Relaxed structures: BaHfS3

Films of BaHfS3 with (11-20) faces were cut to different thicknesses. Each has the bulk's composition, and bare surfaces. Indices refer to the conventional cell of the ordered crystal (P3m1). The in-plane lattice was held at the bulk's, and all atoms relaxed.

The (11-20) surface of BaHfS3 (P3m1), 4.4 Å film, relaxed in PBEsol (VASP):
10
Lattice="7.1756 0 0 0 7.6784 0 0 0 15.2205" pbc="T T F"
S 2.508 6.864 5.168
Ba 5.292 6.004 6.017
S 4.033 3.389 6.774
S 0.54 1.843 7.129
Hf 1.978 7.496 7.302
Hf 1.978 3.656 7.918
S 0.54 5.682 8.092
S 4.033 7.228 8.447
Ba 5.292 2.164 9.204
S 2.508 3.025 10.053

The (11-20) surface of BaHfS3 (P3m1), 6.7 Å film, relaxed in PBEsol (VASP):
15
Lattice="7.1756 0 0 0 7.6784 0 0 0 17.4411" pbc="T T F"
S 0.181 3.342 5.485
Ba 5.51 5.762 6.075
S 4.038 3.195 6.343
S 2.352 6.367 6.399
Hf 1.863 3.949 6.916
S 1.711 1.92 8.721
Ba 5.746 2.4 8.721
S 0.513 5.181 8.721
Hf 2.398 7.187 8.721
S 4.798 7.189 8.721
Hf 1.863 3.949 10.525
S 2.352 6.367 11.042
S 4.038 3.195 11.098
Ba 5.51 5.762 11.366
S 0.181 3.342 11.956

The (11-20) surface of BaHfS3 (P3m1), 8.9 Å film, relaxed in PBEsol (VASP):
20
Lattice="7.1756 0 0 0 7.6784 0 0 0 19.6616" pbc="T T F"
S 2.141 5.928 5.778
Ba 5.398 6.047 5.812
S 4.168 3.396 6.393
S 0.764 1.634 6.766
Hf 1.968 3.765 7.236
Hf 1.954 7.374 7.721
S 4.33 0.133 7.861
S 0.135 5.431 8.18
Ba 5.523 2.789 9.011
S 2.322 3.176 9.485
S 2.322 7.015 10.176
Ba 5.523 6.628 10.651
S 0.135 1.591 11.482
S 4.33 3.972 11.801
Hf 1.954 3.534 11.941
Hf 1.968 7.604 12.425
S 0.764 5.473 12.896
S 4.168 7.235 13.268
Ba 5.398 2.208 13.85
S 2.141 2.089 13.883
